Relaxed structures: In2Al3P3As2

Films of In2Al3P3As2 with (11-20) faces were cut to different thicknesses. Each has the bulk's composition, and bare surfaces. Indices refer to the conventional cell of the ordered crystal (R3m). The in-plane lattice was held at the bulk's, and all atoms relaxed.

The (11-20) surface of In2Al3P3As2 (R3m), 4.0 Å film, relaxed in PBEsol (VASP):
20
Lattice="16.6422 0 0 -0.9831 6.9365 0 0 0 15.0224" pbc="T T F"
P 8.547 2.574 6.208
P 1.664 3.873 6.213
As 11.705 5.469 6.248
As 4.819 6.775 6.239
P 15.543 1.209 6.46
Al 6.543 1.952 7.224
Al -0.346 3.283 7.229
In 9.416 4.696 7.234
In 2.531 5.998 7.226
Al 13.469 0.588 7.307
Al 12.977 4.056 7.716
In 9.908 1.227 7.788
In 3.022 2.53 7.796
Al 6.051 5.42 7.799
Al -0.838 6.751 7.794
P 15.051 4.677 8.563
P 2.155 0.405 8.809
As 12.196 2 8.774
As 5.311 3.307 8.784
P 8.056 6.043 8.815

The (11-20) surface of In2Al3P3As2 (R3m), 6.1 Å film, relaxed in PBEsol (VASP):
30
Lattice="16.6422 0 0 -0.9831 6.9365 0 0 0 17.0449" pbc="T T F"
P 8.708 2.385 6.209
P 1.775 3.72 6.212
As 11.953 5.236 6.279
As 4.999 6.588 6.268
P 15.685 1.079 6.439
In 9.446 4.711 6.792
In 2.499 6.053 6.786
Al 13.483 0.572 6.95
Al 6.534 1.94 6.897
Al -0.382 3.29 6.96
Al 16.439 0.154 8.522
P 2.158 0.415 8.522
In 9.554 1.563 8.522
As 12.188 1.955 8.522
In 2.646 2.904 8.522
As 5.287 3.311 8.522
Al 12.707 4.408 8.522
P 15.097 4.668 8.522
Al 5.723 5.782 8.522
P 8.096 6.005 8.522
Al 13.483 0.572 10.095
Al 6.534 1.94 10.147
Al -0.382 3.29 10.085
In 9.446 4.711 10.253
In 2.499 6.053 10.259
P 15.685 1.079 10.606
P 8.708 2.385 10.836
P 1.775 3.72 10.833
As 11.953 5.236 10.766
As 4.999 6.588 10.777

The (11-20) surface of In2Al3P3As2 (R3m), 8.1 Å film, relaxed in PBEsol (VASP):
40
Lattice="16.6422 0 0 -0.9831 6.9365 0 0 0 19.0673" pbc="T T F"
P 8.724 2.384 6.157
P 1.748 3.73 6.166
As 4.979 6.591 6.238
As 11.944 5.247 6.252
P 15.699 1.077 6.492
In 9.483 4.656 6.911
In 2.525 5.994 6.913
Al 6.601 1.889 6.981
Al 13.53 0.517 7.088
Al -0.338 3.261 7.093
In 2.76 2.821 8.325
In 9.654 1.488 8.357
Al 12.75 4.334 8.397
Al 5.78 5.694 8.388
Al 16.506 0.089 8.476
P 2.209 0.371 8.605
As 12.252 1.908 8.607
As 5.358 3.249 8.574
P 15.115 4.631 8.593
P 8.126 5.966 8.568
P 15.606 1.162 10.475
P 8.618 2.498 10.5
P 1.717 3.84 10.463
As 11.761 5.376 10.46
As 4.866 6.717 10.494
Al 16.014 3.557 10.591
Al 13.241 0.865 10.67
Al 6.271 2.225 10.679
In 9.163 4.956 10.711
In 2.269 6.289 10.742
Al 13.039 3.986 11.979
Al -0.829 6.729 11.974
Al 6.11 5.357 12.086
In 9.975 1.188 12.156
In 3.016 2.526 12.154
P 15.207 4.546 12.575
As 12.435 1.779 12.815
As 5.47 3.123 12.829
P 2.239 0.261 12.902
P 8.233 5.852 12.911
